Monoclinic InGaAl2SeS5 from first principles

This crystal was built from InGaAl2O6 (Pm; itself made from Al2O3 by substitution) by replacing O by Se, then replacing 83.3% of the Se by S in an ordered pattern.

How was it computed?
The geometry is from PBEsol (GPAW, 550 eV cutoff) under symmetry constraints. Single-point runs followed with the hybrid HSE06 (VASP). Values from the machine-learned potential PET-OMat-S follow a separate relaxation.

Computing times, on virtual CPUs of a shared server
Method | k-points | One run
PBEsol (GPAW) | 4×7×3 | 3.4 min on 2 CPUs
r2SCAN+D3(BJ) (VASP) | 4×7×3 | not given
HSE06 (VASP) | 3×4×2 | not given
PET-OMat-S | n/a | under 1 s on 1 CPU
One run is the wall time to compute the 10-atom cell from scratch, at fixed geometry with those k-points, plus any analysis of its bands, orbitals and charges, which differs between methods.

The formation energy's elemental references include the S8 molecule.

Where are the atoms?
The crystal is monoclinic (Pm). Its primitive cell in extended XYZ format, in Å:
10
Lattice="-0.0314 0 -5.831 0 3.683 0 10.8913 0 0.0295" pbc="T T T"
S 7.556 1.842 -0.668
S 3.632 0 -1.114
S 8.928 0 -3.713
S 1.762 1.842 -4.018
S 5.142 1.842 -4.053
Se 0.177 0 -1.223
Al 3.573 1.842 -2.525
Al 1.803 0 -5.428
Ga 8.952 0 -0.202
In 7.346 1.842 -3.164

In has 4 S at 2.38 to 2.50 Å; Ga has 3 S at 2.32 to 2.36 and 1 Se at 2.34 Å.

What does the calculation predict?
Property | Method and value
Band gap (eV) | PBEsol gives 0.84, HSE06 gives 1.89
Formation energy (eV/atom) | PBEsol gives −0.764, PET-OMat-S gives −0.766
Volume per atom (Å³) | PBEsol gives 23.39, PET-OMat-S gives 24.85
Harmonic-mean electron mass (m_e) | PBEsol gives 0.374
Harmonic-mean hole mass (m_e) | PBEsol gives 0.72

In PBEsol the gap is direct; the valence edge is mainly Se p.

What is known of its stability?
At 0 K, PET-OMat-S finds it unstable against strain. Its PBEsol energy of mixing from InGaAl2Se6 and InGaAl2S6 in the Pm structure is +7 meV/atom.